Relaxed structures from a DFT study of Na on Al's site in AlF3 (R-3c)

They can include metastable forms and reference structures, such as a clean host or a free molecule. Learned potentials proposed many of the starting structures, and made any amorphous part.

A periodic cell (15 Al, 48 F and 1 Na atoms, charge -1, net moment 1 μB), relaxed in HSE06:
64
Lattice="-4.884 -8.4593 0 -9.768 0 0 -4.884 -2.8198 -8.323" pbc="T T T"
F -14.254 -9.879 -7.27
F -16.077 -8.093 -7.269
F -11.175 -8.131 -7.309
F -13.62 -7.405 -7.267
F -6.908 -5.61 -7.31
F -8.828 -3.919 -7.251
F -11.216 -3.183 -7.312
F -9.115 -9.727 -7.153
F -8.742 -7.304 -7.247
F -11.703 -5.698 -7.245
F -13.623 -4.168 -7.157
F -6.556 -3.015 -7.151
Al -14.65 -8.458 -6.247
Al -9.746 -8.435 -6.225
Al -12.191 -4.262 -6.226
Al -7.355 -4.228 -6.221
F -15.682 -9.493 -5.214
F -10.795 -9.542 -5.234
F -13.235 -8.837 -5.216
F -15.031 -7.046 -5.211
F -10.221 -7.031 -5.202
F -8.33 -5.339 -5.201
F -5.871 -4.578 -5.237
F -10.741 -4.55 -5.203
F -12.628 -2.8 -5.236
F -8.354 -8.715 -5.074
F -13.139 -5.327 -5.083
F -7.802 -2.88 -5.079
Al -14.649 -5.64 -4.162
Al -9.766 -5.639 -4.162
Al -12.207 -1.41 -4.162
Al -7.324 -1.41 -4.162
F -11.179 -2.567 -3.253
F -11.727 -8.399 -3.248
F -6.392 -5.952 -3.242
F -6.905 -8.478 -3.091
F -13.66 -6.702 -3.088
F -8.79 -6.729 -3.124
F -11.201 -5.941 -3.124
F -9.31 -4.247 -3.124
F -4.5 -4.234 -3.114
F -6.296 -2.442 -3.11
F -3.851 -1.786 -3.112
F -8.737 -1.737 -3.092
Al -12.175 -7.051 -2.104
Al -7.341 -7.016 -2.099
Al -9.787 -2.843 -2.1
Al -4.881 -2.821 -2.078
F -12.972 -8.264 -1.173
F -5.91 -7.11 -1.166
F -10.42 -1.555 -1.172
F -10.702 -7.358 -1.075
F -7.829 -5.58 -1.08
F -10.788 -3.979 -1.078
F -5.911 -3.874 -1.057
F -3.454 -3.187 -1.055
F -5.277 -1.401 -1.055
F -8.315 -8.096 -1.013
F -12.623 -5.67 -1.014
F -8.358 -3.147 -1.016
Al -12.207 -4.23 -0.002
Al -7.324 -4.229 -0.002
Na -9.765 -0.001 -0.004
Al -4.882 0 -0.002

A periodic cell (15 Al, 48 F and 1 Na atoms, charge +1, net moment 3 μB), relaxed in HSE06:
64
Lattice="-4.884 -8.4593 0 -9.768 0 0 -4.884 -2.8198 -8.323" pbc="T T T"
Na -14.391 -2.965 -8.138
F -11.147 -8.171 -7.402
F -6.947 -5.504 -7.384
F -11.346 -3.183 -7.414
F -14.342 -9.88 -7.298
F -13.591 -7.406 -7.267
F -8.784 -7.249 -7.266
F -6.598 -2.739 -7.279
F -16.115 -8.02 -7.247
F -11.612 -5.722 -7.228
F -8.904 -3.882 -7.24
F -8.833 -9.671 -6.905
F -13.699 -4.539 -6.861
Al -14.675 -8.446 -6.268
Al -7.439 -4.222 -6.266
Al -9.852 -8.261 -6.245
Al -11.982 -4.285 -6.228
F -10.786 -9.449 -5.293
F -5.947 -4.586 -5.256
F -12.568 -2.877 -5.258
F -15.697 -9.508 -5.212
F -13.261 -8.817 -5.238
F -8.334 -8.8 -5.241
F -15.086 -7.028 -5.206
F -10.228 -6.953 -5.171
F -13.178 -5.337 -5.218
F -8.317 -5.327 -5.179
F -10.648 -4.493 -5.157
F -7.726 -2.812 -5.214
Al -12.213 -9.81 -4.175
Al -5.018 -5.658 -4.124
Al -9.709 -5.595 -4.07
Al -12.123 -1.52 -4.111
F -11.714 -8.349 -3.282
F -13.595 -6.608 -3.217
F -4.544 -4.222 -3.202
F -11.139 -2.629 -3.202
F -6.288 -2.41 -3.182
F -3.846 -1.802 -3.195
F -6.943 -8.517 -3.109
F -8.768 -6.777 -3.137
F -11.184 -5.866 -3.118
F -9.214 -4.236 -3.054
F -8.725 -1.754 -3.132
F -6.321 -6.083 -3.015
Al -12.181 -7.011 -2.129
Al -4.907 -2.813 -2.122
Al -7.411 -7.122 -2.03
Al -9.742 -2.811 -2.043
F -13.072 -8.135 -1.241
F -10.719 -7.33 -1.113
F -7.821 -5.647 -1.063
F -10.756 -3.977 -1.063
F -5.923 -3.902 -1.113
F -3.469 -3.174 -1.119
F -10.335 -1.542 -1.098
F -5.327 -1.421 -1.078
F -8.4 -8.195 -1.048
F -12.656 -5.633 -1.02
F -8.31 -3.104 -0.967
F -6.111 -7.446 -0.786
Al -9.844 -8.451 -0.053
Al -2.44 -4.187 -0.052
Al -7.326 -4.243 -0.047

A periodic cell (15 Al, 48 F and 1 Na atoms, charge +3, net moment 1 μB), relaxed in HSE06:
64
Lattice="-4.884 -8.4593 0 -9.768 0 0 -4.884 -2.8198 -8.323" pbc="T T T"
F -17.474 -10.047 -7.801
Na -4.904 -2.605 -7.652
F -11.008 -8.218 -7.38
F -6.935 -5.5 -7.384
F -11.343 -3.256 -7.439
F -14.329 -9.931 -7.298
F -16.036 -7.972 -7.329
F -13.532 -7.477 -7.261
F -8.738 -7.312 -7.193
F -11.609 -5.77 -7.194
F -8.964 -4.004 -7.202
F -13.739 -4.55 -6.95
F -6.899 -2.774 -6.859
Al -14.665 -8.47 -6.277
Al -7.521 -4.39 -6.194
Al -12.001 -4.341 -6.211
Al -9.848 -8.154 -6.076
F -8.456 -8.957 -5.404
F -15.748 -9.518 -5.303
F -10.822 -9.433 -5.258
F -13.24 -5.328 -5.255
F -12.625 -2.903 -5.336
F -13.271 -8.841 -5.191
F -15.058 -7.058 -5.204
F -6.008 -4.613 -5.234
F -7.83 -2.822 -5.196
F -8.359 -5.429 -5.1
F -10.663 -4.46 -5.124
F -10.337 -6.901 -5.029
Al -12.243 -1.467 -4.249
Al -12.206 -9.735 -4.11
Al -5.018 -5.686 -4.126
Al -9.753 -5.527 -3.985
F -7.103 -8.449 -3.292
F -11.736 -8.311 -3.174
F -4.549 -4.259 -3.193
F -11.145 -2.427 -3.194
F -6.344 -2.421 -3.196
F -3.883 -1.843 -3.23
F -13.614 -6.654 -3.11
F -6.384 -6.055 -3.091
F -9.22 -4.118 -3.073
F -8.882 -6.693 -2.987
F -11.244 -5.703 -3.034
F -8.718 -1.618 -3.019
Al -12.125 -6.924 -2.15
Al -7.396 -7.157 -2.108
Al -4.92 -2.83 -2.15
Al -9.77 -2.725 -2.074
F -5.814 -7.764 -1.27
F -10.717 -7.355 -1.126
F -5.966 -3.867 -1.124
F -10.83 -3.781 -1.09
F -3.518 -3.224 -1.088
F -5.301 -1.401 -1.123
F -13.062 -8.215 -1.046
F -8.274 -8.223 -0.984
F -7.639 -5.761 -0.991
F -10.397 -1.26 -0.98
F -12.7 -5.697 -0.931
F -8.404 -3.102 -0.927
Al -4.882 -0.031 -0.064
Al -7.304 -4.273 -0.036
Al -2.453 -4.149 -0.015

A periodic cell (15 Al, 48 F and 1 Na atoms, charge -1, net moment 1 μB), relaxed in DD-RSH-CAM:
64
Lattice="-4.884 -8.4593 0 -9.768 0 0 -4.884 -2.8198 -8.323" pbc="T T T"
Al -7.31 -7.013 -8.314
Al -9.764 -2.853 -8.307
Na -5.07 -2.849 -8.157
F -6.991 -5.545 -7.362
F -11.212 -3.277 -7.368
F -14.423 -9.884 -7.295
F -16.001 -7.961 -7.281
F -11.086 -8.047 -7.328
F -13.542 -7.546 -7.276
F -9.16 -9.715 -7.161
F -8.654 -7.352 -7.225
F -11.805 -5.731 -7.218
F -8.87 -3.88 -7.198
F -13.57 -4.08 -7.143
F -6.69 -2.96 -7.07
Al -14.646 -8.463 -6.254
Al -9.717 -8.448 -6.238
Al -12.203 -4.275 -6.227
Al -7.374 -4.199 -6.22
F -5.903 -4.655 -5.277
F -15.744 -9.377 -5.224
F -10.86 -9.422 -5.215
F -13.3 -8.971 -5.223
F -14.874 -7.047 -5.217
F -10.11 -7.033 -5.199
F -8.326 -5.295 -5.218
F -10.755 -4.626 -5.232
F -12.489 -2.806 -5.233
F -8.413 -8.816 -5.055
F -13.16 -5.244 -5.029
F -7.745 -2.934 -4.975
Al -9.707 -5.621 -4.201
Al -4.9 -5.626 -4.189
Al -12.199 -1.418 -4.166
Al -7.325 -1.429 -4.175
F -6.351 -6.054 -3.297
F -11.092 -2.466 -3.267
F -11.9 -8.366 -3.212
F -11.119 -5.95 -3.165
F -7.035 -8.5 -3.088
F -8.739 -6.635 -3.113
F -9.375 -4.227 -3.148
F -4.636 -4.246 -3.115
F -6.218 -2.302 -3.103
F -3.772 -1.92 -3.114
F -13.615 -6.616 -3.044
F -8.644 -1.788 -3.049
Al -12.118 -6.931 -2.2
Al -7.305 -7.031 -2.101
Al -9.77 -2.833 -2.096
Al -4.874 -2.828 -2.085
F -5.894 -7.25 -1.249
F -10.232 -1.518 -1.199
F -13.104 -8.284 -1.111
F -10.882 -7.529 -1.09
F -7.678 -5.587 -1.096
F -10.855 -3.901 -1.116
F -5.963 -3.758 -1.058
F -3.511 -3.312 -1.069
F -5.148 -1.407 -1.064
F -8.413 -7.982 -1.011
F -12.511 -5.703 -1.004
F -8.406 -3.267 -1.003
Al -7.303 -4.245 0.001

A periodic cell (15 Al, 48 F and 1 Na atoms, charge -2), relaxed in DD-RSH-CAM:
64
Lattice="-4.884 -8.4593 0 -9.768 0 0 -4.884 -2.8198 -8.323" pbc="T T T"
F -14.378 -9.875 -7.268
F -16.013 -7.989 -7.267
F -11.116 -8.039 -7.325
F -13.562 -7.516 -7.27
F -7.015 -5.609 -7.325
F -11.171 -3.273 -7.328
F -8.679 -7.361 -7.226
F -11.8 -5.722 -7.223
F -8.82 -3.838 -7.224
F -9.187 -9.728 -7.126
F -13.596 -4.098 -7.126
F -6.516 -3.094 -7.127
Al -14.649 -8.459 -6.247
Al -9.739 -8.455 -6.235
Al -12.218 -4.256 -6.236
Al -7.342 -4.208 -6.235
F -15.743 -9.381 -5.215
F -10.862 -9.441 -5.233
F -13.302 -8.947 -5.218
F -14.899 -7.049 -5.217
F -10.115 -7.036 -5.203
F -8.381 -5.243 -5.201
F -5.926 -4.69 -5.234
F -10.8 -4.638 -5.202
F -12.508 -2.788 -5.235
F -8.41 -8.797 -5.049
F -13.178 -5.232 -5.046
F -7.708 -2.887 -5.048
Al -14.65 -5.64 -4.163
Al -9.766 -5.64 -4.163
Al -12.208 -1.41 -4.163
Al -7.324 -1.41 -4.163
F -11.824 -8.392 -3.277
F -6.354 -6.047 -3.279
F -11.122 -2.483 -3.277
F -7.024 -8.491 -3.091
F -13.606 -6.589 -3.091
F -8.731 -6.641 -3.123
F -11.151 -6.036 -3.124
F -9.417 -4.243 -3.123
F -4.633 -4.23 -3.108
F -6.229 -2.332 -3.107
F -3.788 -1.898 -3.111
F -8.67 -1.838 -3.093
Al -12.19 -7.071 -2.09
Al -7.314 -7.023 -2.09
Al -9.793 -2.824 -2.09
Al -4.882 -2.82 -2.079
F -13.016 -8.185 -1.198
F -5.935 -7.181 -1.2
F -10.345 -1.551 -1.2
F -10.711 -7.441 -1.102
F -7.731 -5.557 -1.102
F -10.852 -3.919 -1.1
F -5.969 -3.764 -1.055
F -3.519 -3.29 -1.058
F -5.153 -1.404 -1.058
F -8.361 -8.006 -0.998
F -12.517 -5.671 -1
F -8.416 -3.24 -1
Al -12.208 -4.23 -0.001
Al -7.324 -4.23 -0.001
Na -9.766 0 -0.001
Al -4.882 0 -0.001

A periodic cell (15 Al, 48 F and 1 Na atoms, charge -1, net moment 1 μB), relaxed in DD-RSH-CAM:
64
Lattice="-4.884 -8.4593 0 -9.768 0 0 -4.884 -2.8198 -8.323" pbc="T T T"
F -14.385 -9.869 -7.268
F -16.018 -7.963 -7.255
F -11.128 -8.012 -7.322
F -13.569 -7.518 -7.267
F -7.018 -5.571 -7.325
F -11.119 -3.294 -7.32
F -8.674 -7.382 -7.209
F -11.862 -5.689 -7.231
F -8.643 -3.751 -7.231
F -6.428 -2.957 -7.216
F -9.313 -9.765 -7.129
F -13.64 -4.021 -7.07
Al -14.656 -8.453 -6.24
Al -9.763 -8.446 -6.229
Al -12.227 -4.245 -6.226
Al -7.413 -4.354 -6.123
F -10.889 -9.488 -5.27
F -5.914 -4.666 -5.292
F -15.756 -9.362 -5.213
F -13.311 -8.982 -5.225
F -10.161 -7.053 -5.176
F -14.89 -7.038 -5.207
F -8.411 -5.339 -5.162
F -10.792 -4.646 -5.213
F -12.495 -2.78 -5.237
F -8.44 -8.817 -5.063
F -7.627 -2.924 -5.106
F -13.176 -5.227 -5.025
Al -7.33 -9.861 -4.161
Al -12.209 -9.854 -4.149
Al -14.632 -5.652 -4.138
Al -9.825 -5.661 -4.123
F -11.795 -8.342 -3.355
F -6.376 -6.034 -3.306
F -11.117 -2.465 -3.271
F -7.04 -8.474 -3.094
F -8.781 -6.657 -3.089
F -11.209 -5.977 -3.108
F -9.421 -4.246 -3.128
F -4.659 -4.231 -3.11
F -6.232 -2.304 -3.097
F -8.673 -1.85 -3.106
F -3.785 -1.906 -3.103
F -13.629 -6.619 -3.044
Al -12.155 -7.081 -2.105
Al -7.325 -7.004 -2.102
Al -9.814 -2.831 -2.087
Al -4.885 -2.816 -2.07
F -12.821 -8.32 -1.248
F -5.949 -7.195 -1.201
F -10.377 -1.572 -1.161
F -10.653 -7.402 -1.135
F -7.723 -5.551 -1.106
F -10.877 -3.933 -1.105
F -8.309 -8.003 -0.955
F -12.537 -5.74 -0.957
F -5.99 -3.733 -1.049
F -3.528 -3.325 -1.05
F -8.448 -3.229 -0.994
F -5.103 -1.394 -1.031
Na -14.454 -8.432 -0.182
Al -9.761 -8.428 -0.018
Al -12.219 -4.265 -0.011
Al -7.345 -4.214 -0.004

A periodic cell (15 Al, 48 F and 1 Na atoms, net moment 2 μB), relaxed in DD-RSH-CAM:
64
Lattice="-4.884 -8.4593 0 -9.768 0 0 -4.884 -2.8198 -8.323" pbc="T T T"
Na -4.883 -2.82 -8.322
F -6.995 -5.483 -7.392
F -11.167 -3.314 -7.369
F -14.461 -9.869 -7.302
F -11.084 -8.014 -7.33
F -16.002 -7.906 -7.255
F -13.541 -7.562 -7.271
F -9.236 -9.715 -7.157
F -8.639 -7.333 -7.186
F -11.857 -5.713 -7.213
F -8.692 -3.754 -7.191
F -6.699 -2.554 -7.183
F -13.616 -4.038 -7.074
Al -14.654 -8.455 -6.247
Al -9.729 -8.423 -6.228
Al -12.213 -4.271 -6.207
Al -7.412 -4.341 -6.133
F -10.889 -9.463 -5.258
F -5.889 -4.657 -5.348
F -15.769 -9.338 -5.22
F -13.316 -9.033 -5.241
F -10.157 -7.051 -5.16
F -14.836 -7.043 -5.198
F -8.36 -5.376 -5.185
F -10.745 -4.636 -5.243
F -12.469 -2.793 -5.241
F -7.616 -2.958 -5.057
F -8.446 -8.824 -5.049
F -13.153 -5.232 -4.986
Al -14.65 -5.64 -4.163
Al -9.766 -5.64 -4.163
Al -12.208 -1.41 -4.163
Al -7.323 -1.41 -4.163
F -11.915 -8.322 -3.269
F -6.378 -6.048 -3.338
F -11.085 -2.455 -3.276
F -9.375 -4.229 -3.165
F -7.062 -8.487 -3.084
F -8.787 -6.644 -3.082
F -11.172 -5.903 -3.14
F -4.695 -4.237 -3.128
F -6.215 -2.247 -3.086
F -3.762 -1.942 -3.105
F -8.642 -1.817 -3.069
F -13.643 -6.622 -2.977
Al -12.12 -6.938 -2.192
Al -7.319 -7.008 -2.118
Al -9.802 -2.856 -2.098
Al -4.878 -2.825 -2.079
F -5.916 -7.242 -1.251
F -10.292 -1.562 -1.17
F -12.836 -8.718 -1.141
F -10.841 -7.527 -1.134
F -7.674 -5.566 -1.112
F -10.892 -3.945 -1.139
F -5.991 -3.718 -1.054
F -3.53 -3.373 -1.07
F -8.365 -7.966 -0.956
F -8.447 -3.265 -0.996
F -5.071 -1.411 -1.024
F -12.536 -5.795 -0.934
Al -12.207 -4.229 -0.001
Al -7.324 -4.23 -0.001
Al -4.882 0 -0.001

A periodic cell (15 Al, 48 F and 1 Na atoms, charge +2, net moment 4 μB), relaxed in DD-RSH-CAM:
64
Lattice="-4.884 -8.4593 0 -9.768 0 0 -4.884 -2.8198 -8.323" pbc="T T T"
Na -14.178 -3.427 -8.147
F -11.008 -8 -7.362
F -11.244 -3.359 -7.381
F -18.289 -9.974 -7.284
F -14.514 -9.878 -7.284
F -15.989 -7.847 -7.258
F -13.466 -7.651 -7.314
F -7.196 -5.509 -7.344
F -14.527 -5.388 -7.294
F -6.422 -2.665 -7.276
F -8.684 -7.459 -7.171
F -11.95 -5.635 -7.158
F -8.772 -3.718 -7.145
Al -14.658 -8.441 -6.261
Al -9.82 -8.216 -6.088
Al -7.535 -4.357 -6.086
Al -11.949 -4.267 -6.067
F -10.853 -9.445 -5.385
F -5.95 -4.682 -5.372
F -12.539 -2.744 -5.41
F -15.816 -9.29 -5.224
F -13.329 -9.014 -5.246
F -14.804 -6.997 -5.242
F -13.231 -5.019 -5.165
F -8.506 -8.847 -5.117
F -10.262 -6.908 -5.102
F -10.629 -4.506 -5.078
F -7.58 -2.897 -5.134
F -8.387 -5.372 -5.034
Al -17.087 -9.864 -4.174
Al -12.228 -9.831 -4.157
Al -4.893 -5.613 -4.181
Al -9.795 -5.604 -3.973
F -11.097 -2.501 -3.369
F -11.873 -8.321 -3.322
F -6.35 -6.149 -3.267
F -4.779 -4.206 -3.158
F -3.747 -1.946 -3.163
F -13.595 -6.484 -3.118
F -6.2 -2.209 -3.134
F -8.658 -1.859 -3.091
F -7.032 -8.493 -3.043
F -8.859 -6.733 -3.041
F -11.214 -5.906 -3.046
F -9.327 -4.253 -2.996
Al -7.421 -7.035 -2.18
Al -12.21 -7.028 -2.108
Al -9.84 -2.789 -2.116
Al -4.889 -2.787 -2.103
F -10.402 -1.446 -1.268
F -13.202 -8.055 -1.232
F -10.756 -7.509 -1.144
F -7.484 -5.627 -1.119
F -10.913 -3.82 -1.117
F -3.592 -3.375 -1.07
F -5.017 -1.366 -1.053
F -5.615 -7.081 -1.032
F -6.039 -3.622 -1.035
F -8.223 -7.947 -0.897
F -12.525 -5.708 -0.921
F -8.494 -3.193 -0.904
Al -9.767 -8.427 -0.028
Al -7.324 -4.204 -0.019
Al -2.46 -4.218 -0.026

A periodic cell (15 Al, 48 F and 1 Na atoms, charge +4), relaxed in DD-RSH-CAM:
64
Lattice="-4.884 -8.4593 0 -9.768 0 0 -4.884 -2.8198 -8.323" pbc="T T T"
F -11.263 -10.822 -7.968
F -11.157 -8.396 -7.887
F -7.076 -5.505 -7.461
F -14.658 -9.9 -7.38
F -13.579 -7.626 -7.413
F -8.94 -7.274 -7.303
F -8.646 -3.685 -7.294
F -11.161 -3.576 -7.329
F -16.142 -7.868 -7.205
F -11.532 -6.284 -7.111
F -13.609 -3.894 -6.934
F -8.397 -9.558 -6.562
Al -10.445 -7.652 -6.555
Al -14.72 -8.475 -6.333
Al -7.455 -4.372 -6.226
Al -12.208 -4.239 -6.1
F -10.89 -9.09 -5.542
F -7.233 -2.782 -5.509
F -13.347 -9.057 -5.367
F -8.371 -8.86 -5.428
Na -4.928 -2.775 -5.39
F -5.97 -4.812 -5.341
F -15.765 -9.404 -5.178
F -14.849 -7.126 -5.19
F -8.451 -5.257 -5.205
F -10.304 -6.892 -5.085
F -10.783 -4.534 -5.126
F -13.138 -5.332 -5.047
F -12.436 -2.81 -5.049
Al -12.187 -9.749 -4.309
Al -14.662 -5.735 -4.168
Al -9.8 -5.555 -4.118
Al -11.979 -1.507 -3.978
F -6.071 -2.149 -3.397
F -12.007 -8.295 -3.3
F -8.832 -6.772 -3.313
F -4.695 -4.177 -3.321
F -8.534 -1.971 -3.204
F -3.714 -1.843 -3.169
F -6.998 -8.494 -3.059
F -6.297 -6.185 -3.127
F -9.226 -4.301 -3.079
F -11.123 -5.841 -3.008
F -10.94 -2.382 -2.981
F -13.674 -6.581 -2.925
Al -7.553 -7.046 -2.242
Al -12.148 -6.909 -2.189
Al -4.887 -2.823 -2.173
Al -9.575 -2.949 -2.112
F -7.862 -5.605 -1.333
F -6.077 -3.764 -1.268
F -3.521 -3.39 -1.205
F -8.521 -7.952 -1.099
F -11.13 -7.741 -1.074
F -5.121 -1.477 -1.09
F -9.725 -1.132 -1.115
F -10.759 -3.736 -1.034
F -8.541 -0.548 -1.011
F -12.516 -5.737 -0.916
F -8.367 -3.113 -0.908
F -5.963 -7.553 -0.819
Al -7.394 -4.36 -0.217
Al -2.463 -4.192 -0.064
Al -4.983 -0.076 -0.033

A periodic cell (15 Al, 48 F and 1 Na atoms, charge +1, net moment 3 μB), relaxed in DD-RSH-CAM:
64
Lattice="-4.884 -8.4593 0 -9.768 0 0 -4.884 -2.8198 -8.323" pbc="T T T"
Na -5.301 -3.129 -7.856
F -11.917 -10.214 -7.363
F -6.97 -5.474 -7.372
F -11.132 -3.334 -7.354
F -14.454 -9.875 -7.326
F -11.045 -7.991 -7.34
F -15.966 -7.895 -7.26
F -13.503 -7.592 -7.313
F -9.379 -9.757 -7.223
F -8.606 -7.363 -7.189
F -11.801 -5.722 -7.223
F -8.567 -3.694 -7.221
F -13.585 -4.147 -7.086
Al -14.62 -8.464 -6.256
Al -9.707 -8.427 -6.233
Al -12.185 -4.294 -6.214
Al -7.452 -4.417 -6.074
F -5.897 -4.717 -5.331
F -10.732 -4.602 -5.253
F -12.479 -2.806 -5.273
F -15.736 -9.352 -5.217
F -10.837 -9.396 -5.196
F -13.276 -9.025 -5.248
F -14.812 -7.055 -5.198
F -10.172 -7.038 -5.195
F -7.498 -2.944 -5.164
F -8.397 -8.838 -5.095
F -8.391 -5.411 -5.126
F -13.118 -5.256 -4.981
Al -14.615 -5.657 -4.168
Al -9.864 -5.641 -4.175
Al -12.186 -1.443 -4.194
Al -7.29 -1.42 -4.169
F -6.369 -6.113 -3.29
F -11.089 -2.451 -3.259
F -11.248 -5.943 -3.16
F -8.624 -1.937 -3.17
F -7.019 -8.476 -3.062
F -11.997 -8.4 -3.138
F -8.908 -6.685 -3.11
F -9.42 -4.282 -3.143
F -4.682 -4.254 -3.136
F -6.19 -2.275 -3.096
F -3.745 -1.922 -3.122
F -13.679 -6.633 -2.945
Al -7.486 -7.013 -2.246
Al -12.152 -6.967 -2.148
Al -9.763 -2.84 -2.123
Al -4.849 -2.829 -2.092
F -5.743 -7.409 -1.26
F -10.117 -1.409 -1.282
F -10.839 -7.544 -1.129
F -7.481 -5.685 -1.115
F -10.86 -3.834 -1.102
F -5.956 -3.736 -1.068
F -3.504 -3.363 -1.07
F -8.348 -7.969 -1.025
F -8.411 -3.325 -1.036
F -5.039 -1.422 -1.018
F -13.149 -8.335 -0.915
F -12.501 -5.761 -0.93
Al -12.179 -4.223 -0.003
Al -7.282 -4.218 -0.006
Al -4.889 -0.011 -0.008

A periodic cell (15 Al, 48 F and 1 Na atoms, charge +3, net moment 5 μB), relaxed in DD-RSH-CAM:
64
Lattice="-4.884 -8.4593 0 -9.768 0 0 -4.884 -2.8198 -8.323" pbc="T T T"
Na -14.596 -3.334 -7.682
F -7.184 -5.455 -7.383
F -11.275 -3.364 -7.402
F -11.657 -10.712 -7.293
F -18.232 -9.943 -7.295
F -14.568 -9.878 -7.323
F -10.968 -7.984 -7.348
F -15.97 -7.818 -7.291
F -13.438 -7.694 -7.321
F -14.499 -5.456 -7.327
F -8.648 -7.446 -7.158
F -11.935 -5.656 -7.144
F -8.804 -3.721 -7.116
Al -14.657 -8.452 -6.277
Al -9.802 -8.164 -6.063
Al -7.541 -4.351 -6.089
Al -11.941 -4.287 -6.07
F -10.855 -9.386 -5.355
F -5.912 -4.669 -5.437
F -12.553 -2.764 -5.421
F -13.332 -9.042 -5.264
F -15.835 -9.283 -5.246
F -14.775 -7.01 -5.235
F -8.512 -8.837 -5.101
F -10.26 -6.857 -5.085
F -13.193 -5.064 -5.121
F -10.58 -4.443 -5.113
F -7.534 -2.903 -5.134
F -8.335 -5.387 -5.027
Al -17.09 -9.863 -4.176
Al -12.208 -9.824 -4.178
Al -4.902 -5.627 -4.185
Al -9.752 -5.523 -4.001
F -11.935 -8.27 -3.297
F -6.36 -6.16 -3.28
F -11.063 -2.416 -3.31
F -4.793 -4.224 -3.176
F -3.736 -1.98 -3.169
F -11.217 -5.771 -3.096
F -6.179 -2.164 -3.135
F -8.614 -1.831 -3.098
F -7.08 -8.487 -3.046
F -8.913 -6.676 -3.007
F -13.634 -6.541 -3.018
F -9.303 -4.195 -3.007
Al -7.458 -7.029 -2.195
Al -12.126 -6.904 -2.215
Al -4.889 -2.801 -2.112
Al -9.78 -2.735 -2.091
F -10.891 -7.572 -1.154
F -5.629 -7.491 -1.176
F -10.133 -1.293 -1.226
F -7.404 -5.679 -1.096
F -10.928 -3.725 -1.122
F -3.598 -3.433 -1.089
F -12.982 -8.678 -1.002
F -6.036 -3.629 -1.049
F -5.01 -1.387 -1.046
F -8.303 -7.946 -0.925
F -12.541 -5.793 -0.914
F -8.476 -3.235 -0.907
Al -9.791 -8.455 -0.018
Al -7.294 -4.228 -0.013
Al -2.453 -4.194 -0.024

A periodic cell (16 Al and 48 F atoms), relaxed in HSE06:
64
Lattice="-4.884 -8.4593 0 -9.768 0 0 -4.884 -2.8198 -8.323" pbc="T T T"
F -14.265 -9.868 -7.293
F -9.385 -9.869 -7.286
F -16.091 -8.104 -7.291
F -11.217 -8.117 -7.28
F -13.652 -7.399 -7.3
F -8.769 -7.412 -7.308
F -11.829 -5.633 -7.303
F -6.946 -5.642 -7.289
F -13.657 -3.872 -7.284
F -8.774 -3.876 -7.283
F -11.215 -3.168 -7.301
F -6.333 -3.174 -7.304
Al -14.665 -8.457 -6.252
Al -12.229 -4.228 -6.257
Al -7.34 -4.229 -6.255
Al -9.785 -8.457 -6.249
F -15.682 -9.514 -5.208
F -10.789 -9.509 -5.191
F -13.236 -8.81 -5.219
F -8.354 -8.806 -5.22
F -15.068 -7.047 -5.211
F -10.179 -7.034 -5.229
F -13.235 -5.287 -5.206
F -8.351 -5.275 -5.199
F -10.798 -4.585 -5.231
F -5.909 -4.581 -5.222
F -12.625 -2.819 -5.211
F -7.74 -2.815 -5.215
Al -12.222 -9.867 -4.169
Al -7.344 -9.865 -4.171
Al -9.784 -5.635 -4.174
Al -4.899 -5.637 -4.173
F -11.215 -6.002 -3.152
F -11.831 -8.463 -3.122
F -6.939 -8.454 -3.136
F -13.657 -6.692 -3.121
F -8.771 -6.691 -3.128
F -6.329 -5.987 -3.136
F -9.403 -4.225 -3.137
F -4.496 -4.225 -3.133
F -11.216 -2.458 -3.119
F -6.333 -2.47 -3.12
F -8.774 -1.764 -3.148
F -3.891 -1.758 -3.138
Al -12.224 -7.048 -2.091
Al -7.341 -7.047 -2.093
Al -9.782 -2.814 -2.09
Al -4.9 -2.817 -2.091
F -10.793 -7.399 -1.059
F -5.912 -7.397 -1.056
F -12.617 -5.632 -1.059
F -8.35 -3.18 -1.072
F -3.472 -3.172 -1.057
F -10.176 -1.404 -1.052
F -13.237 -8.094 -1.035
F -8.354 -8.108 -1.047
F -7.741 -5.644 -1.046
F -10.793 -3.866 -1.04
F -5.907 -3.883 -1.04
F -5.304 -1.411 -1.045
Al -9.783 -8.457 -0.012
Al -4.901 -8.455 -0.008
Al -7.338 -4.232 -0.008
Al -2.454 -4.227 -0.013

A periodic cell (15 Al, 48 F and 1 Na atoms, charge +2, net moment 4 μB), relaxed in HSE06:
64
Lattice="-4.884 -8.4593 0 -9.768 0 0 -4.884 -2.8198 -8.323" pbc="T T T"
Na -5.01 -2.928 -7.933
F -11.093 -8.207 -7.393
F -6.915 -5.538 -7.416
F -11.314 -3.224 -7.449
F -14.315 -9.915 -7.307
F -16.102 -8.061 -7.279
F -13.547 -7.466 -7.304
F -8.761 -7.225 -7.217
F -11.573 -5.757 -7.214
F -8.942 -3.992 -7.247
F -13.648 -4.494 -6.969
F -8.85 -9.675 -6.896
F -6.879 -2.766 -6.864
Al -14.653 -8.459 -6.293
Al -7.518 -4.403 -6.255
Al -9.831 -8.241 -6.201
Al -11.944 -4.299 -6.242
F -8.319 -8.819 -5.253
F -15.057 -7.019 -5.278
F -13.199 -5.308 -5.282
F -5.972 -4.575 -5.325
F -12.523 -2.888 -5.275
F -15.663 -9.516 -5.224
F -10.795 -9.414 -5.214
F -13.242 -8.827 -5.219
F -7.817 -2.834 -5.21
F -10.263 -6.976 -5.103
F -8.33 -5.423 -5.122
F -10.634 -4.522 -5.136
Al -5.021 -5.627 -4.211
Al -12.202 -9.736 -4.104
Al -12.088 -1.541 -4.131
Al -9.741 -5.628 -4.008
F -13.62 -6.565 -3.263
F -4.556 -4.206 -3.257
F -6.427 -6.011 -3.235
F -11.115 -2.614 -3.174
F -6.292 -2.402 -3.195
F -3.816 -1.801 -3.221
F -6.902 -8.516 -3.14
F -11.826 -8.338 -3.113
F -11.221 -5.845 -3.061
F -8.712 -1.784 -3.127
F -8.818 -6.81 -3.049
F -9.202 -4.259 -3.044
Al -4.869 -2.814 -2.156
Al -7.311 -7.105 -2.122
Al -12.275 -6.92 -2.119
Al -9.735 -2.844 -2.011
F -13.561 -7.979 -1.297
F -5.247 -1.372 -1.154
F -10.891 -7.399 -1.054
F -5.647 -7.17 -1.15
F -7.646 -5.703 -1.063
F -10.763 -4.017 -1.072
F -5.877 -3.869 -1.112
F -3.444 -3.19 -1.136
F -8.239 -8.133 -0.968
F -12.742 -5.644 -0.981
F -8.283 -3.155 -0.977
F -10.279 -1.566 -1.036
Al -9.793 -8.459 -0.077
Al -12.209 -4.209 -0.05
Al -7.263 -4.258 -0.044
